Relaxed structures: RuRh4Ni

In RuRh4Ni, a fraction x of the Ru atoms was replaced by Fe. Every composition used one cell of 12 atoms with 2 of these sites, and the atoms and the lattice relaxed.

RuRh4Ni (Pm), spin-polarized, relaxed in r2SCAN (VASP):
{"group": "Pm", "cell": {"a": 2.692, "b": 4.28, "c": 7.062, "beta": 100.97}, "sites": [["Ni", "1b", 0.2241, 0.5, 0.4481], ["Rh", "1a", 0.1141, 0, 0.2284], ["Rh", "1a", 0.4436, 0, 0.8877], ["Rh", "1a", 0.7754, 0, 0.5508], ["Rh", "1b", 0.5562, 0.5, 0.1119], ["Ru", "1b", 0.8866, 0.5, 0.7731]]}

RuRh4Ni (Pm), spin-polarized, relaxed in PBEsol (Quantum ESPRESSO):
{"group": "Pm", "cell": {"a": 2.673, "b": 4.267, "c": 7.006, "beta": 100.97}, "sites": [["Ni", "1b", 0.2245, 0.5, 0.4484], ["Rh", "1a", 0.1139, 0, 0.2283], ["Rh", "1a", 0.4435, 0, 0.8875], ["Rh", "1a", 0.7757, 0, 0.5514], ["Rh", "1b", 0.5559, 0.5, 0.1115], ["Ru", "1b", 0.8865, 0.5, 0.7728]]}

FeRuRh8Ni2 (Cm), spin-polarized, relaxed in PBEsol (Quantum ESPRESSO):
{"group": "Cm", "cell": {"a": 5.323, "b": 8.492, "c": 7.01, "beta": 100.96}, "sites": [["Fe", "2a", 0.3066, 0.5, 0.2301], ["Ni", "2a", 0.1369, 0.5, 0.5519], ["Ni", "2a", 0.1372, 0, 0.5484], ["Rh", "2a", 0.471, 0.5, 0.8853], ["Rh", "2a", 0.4732, 0, 0.8884], ["Rh", "4b", 0.0281, 0.2493, 0.114], ["Rh", "4b", 0.1937, 0.2494, 0.7734], ["Rh", "4b", 0.3617, 0.2506, 0.447], ["Ru", "2a", 0.3082, 0, 0.2271]]}

FeRh4Ni (Pm), spin-polarized, relaxed in r2SCAN (VASP):
{"group": "Pm", "cell": {"a": 2.68, "b": 4.255, "c": 7.071, "beta": 100.92}, "sites": [["Fe", "1b", 0.8854, 0.5, 0.7709], ["Ni", "1b", 0.2265, 0.5, 0.4527], ["Rh", "1a", 0.1121, 0, 0.2243], ["Rh", "1a", 0.4422, 0, 0.8847], ["Rh", "1a", 0.7771, 0, 0.5544], ["Rh", "1b", 0.5567, 0.5, 0.1129]]}

FeRh4Ni (Pm), spin-polarized, relaxed in PBEsol (Quantum ESPRESSO):
{"group": "Pm", "cell": {"a": 2.653, "b": 4.23, "c": 6.998, "beta": 100.9}, "sites": [["Fe", "1b", 0.8852, 0.5, 0.7703], ["Ni", "1b", 0.2262, 0.5, 0.4524], ["Rh", "1a", 0.1128, 0, 0.2257], ["Rh", "1a", 0.4424, 0, 0.8849], ["Rh", "1a", 0.7775, 0, 0.5552], ["Rh", "1b", 0.556, 0.5, 0.1116]]}
